Relaxed structures: Ge2C

In Ge2C, a fraction x of the Ge atoms was replaced by Sn. Every composition used one cell of 12 atoms with 8 of these sites, and the atoms and the lattice relaxed.

Ge2C (I-4m2), relaxed in LDA (VASP):
{"group": "I-4m2", "cell": {"a": 3.468, "c": 14.9}, "sites": [["C", "4e", 0, 0, 0.1784], ["Ge", "2b", 0, 0, 0.5], ["Ge", "2d", 0, 0.5, 0.75], ["Ge", "4f", 0, 0.5, 0.1048]]}

SnGe7C4 (C2), unstable to distortion according to a learned potential, relaxed in PBEsol (our DFT code):
{"group": "C2", "cell": {"a": 4.794, "b": 16.408, "c": 4.798, "beta": 92.62}, "sites": [["C", "4c", 0.2476, 0.0704, 0.2527], ["C", "4c", 0.2482, 0.9361, 0.7521], ["Ge", "2a", 0, 0.1388, 0], ["Ge", "2a", 0, 0.5043, 0], ["Ge", "2a", 0, 0.8751, 0], ["Ge", "2b", 0, 0.0038, 0.5], ["Ge", "2b", 0, 0.6392, 0.5], ["Ge", "4c", 0.1898, 0.7381, 0.1884], ["Sn", "2b", 0, 0.3497, 0.5]]}

SnGe7C4 (C2), unstable to distortion according to a learned potential, relaxed in HSE06 (our DFT code):
{"group": "C2", "cell": {"a": 4.838, "b": 16.099, "c": 4.84, "beta": 93.22}, "sites": [["C", "4c", 0.2465, 0.0709, 0.2544], ["C", "4c", 0.2473, 0.9352, 0.7531], ["Ge", "2a", 0, 0.1409, 0], ["Ge", "2a", 0, 0.5046, 0], ["Ge", "2a", 0, 0.8737, 0], ["Ge", "2b", 0, 0.004, 0.5], ["Ge", "2b", 0, 0.6412, 0.5], ["Ge", "4c", 0.1911, 0.7371, 0.1905], ["Sn", "2b", 0, 0.3491, 0.5]]}

SnGeC (F222), relaxed in r2SCAN (our DFT code):
{"group": "F222", "cell": {"a": 4.699, "b": 4.7, "c": 20.483}, "sites": [["C", "8g", 0, 0, 0.1832], ["Ge", "8h", 0.25, 0.25, 0.6283], ["Sn", "4b", 0, 0, 0.5], ["Sn", "4c", 0.25, 0.25, 0.25]]}

SnGeC (F222), relaxed in PBEsol (our DFT code):
{"group": "F222", "cell": {"a": 4.683, "b": 4.684, "c": 20.31}, "sites": [["C", "8g", 0, 0, 0.1825], ["Ge", "8h", 0.25, 0.25, 0.6272], ["Sn", "4b", 0, 0, 0.5], ["Sn", "4c", 0.25, 0.25, 0.25]]}

SnGeC (F222), relaxed in LDA (VASP):
{"group": "F222", "cell": {"a": 4.668, "b": 4.669, "c": 20.267}, "sites": [["C", "8g", 0, 0, 0.1823], ["Ge", "8h", 0.25, 0.25, 0.6267], ["Sn", "4b", 0, 0, 0.5], ["Sn", "4c", 0.25, 0.25, 0.25]]}

SnGeC (started in F222), relaxed in HSE06 (our DFT code):
{"group": "I-4m2", "cell": {"a": 3.309, "c": 20.574}, "sites": [["C", "4e", 0, 0, 0.1838], ["Ge", "4f", 0, 0.5, 0.1292], ["Sn", "2b", 0, 0, 0.5], ["Sn", "2d", 0, 0.5, 0.75]]}

Sn3GeC2 (I-4m2), relaxed in r2SCAN (our DFT code):
{"group": "I-4m2", "cell": {"a": 3.817, "c": 16.26}, "sites": [["C", "4e", 0, 0, 0.1779], ["Ge", "2b", 0, 0, 0.5], ["Sn", "2d", 0, 0.5, 0.75], ["Sn", "4f", 0, 0.5, 0.1031]]}

Sn3GeC2 (I-4m2), relaxed in HSE06 (our DFT code):
{"group": "I-4m2", "cell": {"a": 3.802, "c": 16.22}, "sites": [["C", "4e", 0, 0, 0.178], ["Ge", "2b", 0, 0, 0.5], ["Sn", "2d", 0, 0.5, 0.75], ["Sn", "4f", 0, 0.5, 0.1035]]}

Sn2C (started in I-4m2), relaxed in LDA (VASP):
{"group": "F222", "cell": {"a": 4.881, "b": 4.882, "c": 21.377}, "sites": [["C", "8g", 0, 0, 0.1895], ["Sn", "4b", 0, 0, 0.5], ["Sn", "4c", 0.25, 0.25, 0.25], ["Sn", "8h", 0.25, 0.25, 0.6278]]}

Sn2C (I-4m2), relaxed in HSE06 (our DFT code):
{"group": "I-4m2", "cell": {"a": 3.467, "c": 21.678}, "sites": [["C", "4e", 0, 0, 0.1907], ["Sn", "2b", 0, 0, 0.5], ["Sn", "2d", 0, 0.5, 0.75], ["Sn", "4f", 0, 0.5, 0.1301]]}
